Orthorhombic In2GaAl4N7 from first principles

In2GaAl4N7 was derived from In2GaAl4P7 (Imm2; itself made from AlP by substitution) by replacing P by N.

VASP relaxed the cell in PBE, with PBE PAW potentials (N, Al, Ga_d, In_d), a 520 eV cutoff, Gaussian smearing of 0.02 eV. A copy was also relaxed with the machine-learned potential PET-OMAD-S.

Computing times, on virtual CPUs of a shared server
Method | k-points | One run
PBE (VASP) | 7×7×7 | 3.1 min on 6 CPUs
PET-OMAD-S | n/a | under 1 s on 1 CPU
One run is the wall time to compute the 14-atom cell from scratch, at fixed geometry with those k-points, plus any analysis of its bands, orbitals and charges, which differs between methods.

data_In2GaAl4N7
_symmetry_space_group_name_H-M 'Imm2'
_symmetry_Int_Tables_number 44
_cell_length_a 3.24
_cell_length_b 22.93
_cell_length_c 4.591
_cell_angle_alpha 90
_cell_angle_beta 90
_cell_angle_gamma 90
loop_
_atom_site_label
_atom_site_fract_x
_atom_site_fract_y
_atom_site_fract_z
Al1 0 0.3507 0.0019
Al2 0 0.2179 0.0075
N1 0 0.4239 0.197
N2 0 0.1544 0.2744
N3 0 0.2851 0.2658
N4 0 0 0.26
Ga1 0.5 0 0.4959
In1 0 0.0773 0.0005

Al has 4 N at 1.90 to 1.96 Å; In has 4 N at 2.14 to 2.17 Å; Ga has 4 N at 1.95 to 1.97 Å.

Property | Method and value
Band gap (eV) | PBE gives 1.27
Formation energy (eV/atom) | PBE gives −0.774, PET-OMAD-S gives −0.883
Volume per atom (Å³) | PBE gives 12.18, PET-OMAD-S gives 11.90
Bulk modulus (GPa) | PET-OMAD-S gives 172
Harmonic-mean electron mass (m_e) | PBE gives 0.201
Harmonic-mean hole mass (m_e) | PBE gives 0.54

In PBE the gap is direct; the valence edge is mainly N p.

At 0 K, PET-OMAD-S finds no imaginary vibration in a supercell of 56 atoms.